Computed properties of TiTa2W5 (Pm)

The starting structure is that of W (Im-3m), with 1/4 of the W replaced by Ta and 1/8 of the W replaced by Ti in one ordered arrangement.

How was it computed?
The geometry is from r2SCAN (our DFT code, 500 eV cutoff) under symmetry constraints. Values from the hybrid HSE06 (our DFT code) and the machine-learned potential MACE-MPA-0 follow a separate relaxation.

Computing times, on virtual CPUs of a shared AMD EPYC server
Method | k-points | One run
r2SCAN (our DFT code) | 8×9×8 | 3.2 min on 1 CPU
r2SCAN (VASP) | 8×9×8 | not given
MS-PBEl (VASP) | 8×9×8 | not given
r2SCAN+SOC (our DFT code) | 8×9×8 | 2.1 min on 4 CPUs
HSE06 (our DFT code) | 7×7×7 | 94 s on 8 CPUs
HSE03 (our DFT code) | 7×7×7 | 83 s on 8 CPUs
MACE-MPA-0 | n/a | under 1 s on 1 CPU
PBEsol+DMFT (w2dynamics) | 8×6×6 | not given
One run is the wall time to compute the 8-atom cell from scratch, at fixed geometry with those k-points, plus any analysis of its bands, orbitals and charges, which differs between methods. DMFT's k-points and times are for primitive cells, which can have fewer atoms, and one run covers its bands and all the iterations of its loop.

HSE06 tends to make a metal's bands too wide and its moments too large, so a GGA is often nearer to measurement. The density of states is a broadened average over interpolated bands, and can be 20% or more from the value at the Fermi level itself.

Where are the atoms?
The crystal is monoclinic (Pm). Its primitive cell in extended XYZ format, in Å:
8
Lattice="5.502 0 0.0083 0 4.5311 0 -1.8262 0 5.2329" pbc="T T T"
Ti 1.833 0 2.598
Ta 3.657 2.266 1.322
Ta 2.76 2.266 3.945
W 0.011 0 0.027
W -0.903 0 2.638
W 0.925 0 5.214
W 0.906 2.266 1.294
W 0.013 2.266 3.919

What does the calculation predict?
Property | Method and value
Formation energy (eV/atom) | r2SCAN gives −0.049, HSE06 gives −0.027, MACE-MPA-0 gives −0.070
Volume per atom (Å³) | r2SCAN gives 16.32, HSE06 gives 16.27, MACE-MPA-0 gives 16.58
Bulk modulus (GPa) | MACE-MPA-0 gives 280
Density of states at E_F (states/eV per atom) | r2SCAN gives 0.80, HSE06 gives 0.73

It has no band gap in r2SCAN, and the states at the Fermi level are mainly W d and Ta d. It has none in HSE06 or HSE03 either. Dynamical mean-field theory (PBEsol+DMFT in w2dynamics; U = 3.7 eV and J = 0.57 eV on Ti d) describes the paramagnet at 600 K. Such results depend on U and J. The paramagnet is a Fermi liquid. It has a mass enhancement of 1.0 and no large unscreened d moment.

What is known of its stability?
At 0 K, MACE-MPA-0 finds no imaginary vibration in a supercell of 64 atoms.